Computed properties of C3H7NO2Te (P212121)

This crystal was modelled from C3H7NO2S (P212121) by replacing S by Te.

Our DFT code relaxed the cell in r2SCAN+D3(BJ), with our DFT code's soft PAW datasets, plane waves to 500 eV, Gaussian smearing of 0.02 eV. That geometry also served for the hybrid HSE06+D3(BJ) (our DFT code). A copy was also relaxed with rVV10 (our DFT code).

Computing times, on virtual CPUs of a shared AMD EPYC server
Method | k-points | One run
r2SCAN+D3(BJ) (our DFT code) | 4×3×2 | 96 s on 2 CPUs
r2SCAN+D3(BJ) (VASP) | 4×3×2 | not given
rVV10 (our DFT code) | 4×3×2 | 62 s on 2 CPUs
mTASK (VASP) | 4×3×2 | not given
r2SCAN+D3(BJ)-ATM (our DFT code) | 4×3×2 | 63 s on 2 CPUs
HSE12s (our DFT code) | 3×2×2 | 3.1 min on 2 CPUs
HSE06+D3(BJ) (our DFT code) | 3×2×2 | 2.9 min on 2 CPUs
One run is the wall time to compute the 56-atom cell from scratch, at fixed geometry with those k-points, plus any analysis of its bands, orbitals and charges, which differs between methods. Semilocal runs correct the energies, forces and stresses of HSE12s (our DFT code) and HSE06+D3(BJ) (our DFT code) for a coarse k-mesh, and a single run's time leaves them out.

Spin-orbit coupling is left out of the properties listed below, though the crystal holds Te. The formation energy's elemental references include diamond-cubic C. The HSE06+D3(BJ) k-mesh is coarse, which can put its gap about 0.05 eV off.

Property | Method and value
Band gap (eV) | r2SCAN+D3(BJ) gives 3.77, HSE06+D3(BJ) gives 4.49, rVV10 gives 3.25
Formation energy (eV/atom) | r2SCAN+D3(BJ) gives −0.397, rVV10 gives −0.395
Volume per atom (Å³) | r2SCAN+D3(BJ) gives 10.48, rVV10 gives 10.50
Harmonic-mean electron mass (m_e) | HSE06+D3(BJ) gives 2.684

In r2SCAN+D3(BJ) the gap is nearly direct; the valence edge is mainly Te p.

At 0 K, the machine-learned potential MACE-MPA-0+D3(BJ) finds no imaginary vibration at the zone centre.

Orthorhombic, P212121 (No. 19), with a = 5.359 Å, b = 8.560 Å, c = 12.791 Å
H 4a (0.331, 0.324, 0.0003), 4a (0.419, 0.067, 0.1153), 4a (0.147, 0.163, 0.1585), 4a (0.285, 0.072, 0.7618), 4a (0.214, 0.673, 0.1819), 4a (0.196, 0.753, 0.0639), 4a (0.046, 0.218, 0.6383)
C 4a (0.216, 0.058, 0.1204), 4a (0.359, 0.085, 0.6828), 4a (0.143, 0.398, 0.3107)
N 4a (0.244, 0.228, 0.6386)
O 4a (0.256, 0.497, 0.2557), 4a (0.240, 0.289, 0.3629)
Te 4a (0.571, 0.437, 0.0380)